Relaxed structures: GaAs

The crystal structure of GaAs was changed from zinc blende to rocksalt or wurtzite. The composition was held, and the atoms and the lattice relaxed within each structure's symmetry.

GaAs (Fm-3m), unstable to distortion according to a learned potential, relaxed in PBE (SIESTA):
{"group": "Fm-3m", "cell": {"a": 5.439}, "sites": [["As", "4b", 0, 0, 0.5], ["Ga", "4a", 0, 0, 0]]}
